Relaxed structures: CuInO2

Superlattices of CuInO2 and CuGaO2 were built with (0001) interfaces. Each has n planes of In and then n of Ga, and n was varied. Each stands free: its atoms and lattice relaxed, so the two kinds of layer share one in-plane lattice. The two pure crystals are given unstrained, in the same structure.

Cu2InGaO4 (R-3m), 1 + 1 superlattice, relaxed in HSE06 (our DFT code):
{"group": "R-3m", "cell": {"a": 3.143, "c": 34.627}, "sites": [["Cu", "6c", 0, 0, 0.2473], ["Ga", "3b", 0, 0, 0.5], ["In", "3a", 0, 0, 0], ["O", "6c", 0, 0, 0.194], ["O", "6c", 0, 0, 0.3006]]}

Cu2InGaO4 (R-3m), 1 + 1 superlattice, relaxed in PBEsol (VASP):
{"group": "R-3m", "cell": {"a": 3.138, "c": 34.631}, "sites": [["Cu", "6c", 0, 0, 0.2528], ["Ga", "3a", 0, 0, 0], ["In", "3b", 0, 0, 0.5], ["O", "6c", 0, 0, 0.1999], ["O", "6c", 0, 0, 0.3058]]}

Cu2InGaO4 (R-3m), 1 + 1 superlattice, relaxed in r2SCAN (our DFT code):
{"group": "R-3m", "cell": {"a": 3.132, "c": 34.645}, "sites": [["Cu", "6c", 0, 0, 0.2528], ["Ga", "3a", 0, 0, 0], ["In", "3b", 0, 0, 0.5], ["O", "6c", 0, 0, 0.1997], ["O", "6c", 0, 0, 0.3059]]}

Cu2InGaO4 (R-3m), 2 + 2 superlattice, relaxed in HSE06 (our DFT code):
{"group": "R-3m", "cell": {"a": 3.143, "c": 69.253}, "sites": [["Cu", "3a", 0, 0, 0], ["Cu", "3b", 0, 0, 0.5], ["Cu", "6c", 0, 0, 0.2473], ["Ga", "6c", 0, 0, 0.1263], ["In", "6c", 0, 0, 0.3763], ["O", "6c", 0, 0, 0.0266], ["O", "6c", 0, 0, 0.2207], ["O", "6c", 0, 0, 0.274], ["O", "6c", 0, 0, 0.4733]]}

Cu2InGaO4 (R-3m), 2 + 2 superlattice, relaxed in PBEsol (VASP):
{"group": "R-3m", "cell": {"a": 3.138, "c": 69.261}, "sites": [["Cu", "3a", 0, 0, 0], ["Cu", "3b", 0, 0, 0.5], ["Cu", "6c", 0, 0, 0.2472], ["Ga", "6c", 0, 0, 0.1264], ["In", "6c", 0, 0, 0.3764], ["O", "6c", 0, 0, 0.0265], ["O", "6c", 0, 0, 0.2207], ["O", "6c", 0, 0, 0.2737], ["O", "6c", 0, 0, 0.4735]]}

Cu2InGaO4 (R-3m), 2 + 2 superlattice, relaxed in r2SCAN (our DFT code):
{"group": "R-3m", "cell": {"a": 3.132, "c": 69.29}, "sites": [["Cu", "3a", 0, 0, 0], ["Cu", "3b", 0, 0, 0.5], ["Cu", "6c", 0, 0, 0.2528], ["Ga", "6c", 0, 0, 0.3736], ["In", "6c", 0, 0, 0.1236], ["O", "6c", 0, 0, 0.0266], ["O", "6c", 0, 0, 0.2262], ["O", "6c", 0, 0, 0.2793], ["O", "6c", 0, 0, 0.4735]]}
